Relaxed structures: CrSiTe3

Sheets with different numbers of (0001) layers were taken from layered CrSiTe3, stacked as in the bulk. Indices refer to the conventional cell of the ordered crystal (R-3). Each sheet stands free in vacuum, and its atoms and in-plane lattice relaxed.

A sheet of CrSiTe3 (R-3), 1 layer, spin-polarized, relaxed in rev-vdW-DF2 (VASP):
10
Lattice="6.7841 0 0 -3.3921 5.8752 0 0 0 16.425" pbc="T T F"
Te 4.307 0 6.489
Te 1.239 2.145 6.489
Te -2.154 3.73 6.489
Si 0 0 7.071
Cr 3.392 1.958 8.213
Cr 0 3.917 8.213
Si 0 0 9.354
Te 2.477 0 9.936
Te -1.239 2.145 9.936
Te 2.154 3.73 9.936

A sheet of CrSiTe3 (R-3), 2 layers, spin-polarized, relaxed in rev-vdW-DF2 (VASP):
20
Lattice="6.7965 0 0 -3.3982 5.8859 0 0 0 23.2279" pbc="T T F"
Te 1.233 2.15 6.47
Te -2.153 3.743 6.47
Te 0.92 5.879 6.47
Si 0 0 7.057
Cr 3.398 1.962 8.179
Cr 0 3.924 8.201
Si 0 0 9.342
Te 2.482 0.011 9.909
Te 5.546 2.144 9.909
Te 2.167 3.731 9.909
Te 0.916 1.951 13.319
Te -2.167 4.117 13.319
Te 1.251 5.704 13.319
Si 3.398 1.962 13.886
Cr 0 0 15.049
Cr 0 3.924 15.027
Si 3.398 1.962 16.171
Te -0.92 1.969 16.758
Te 2.153 4.105 16.758
Te -1.233 5.698 16.758
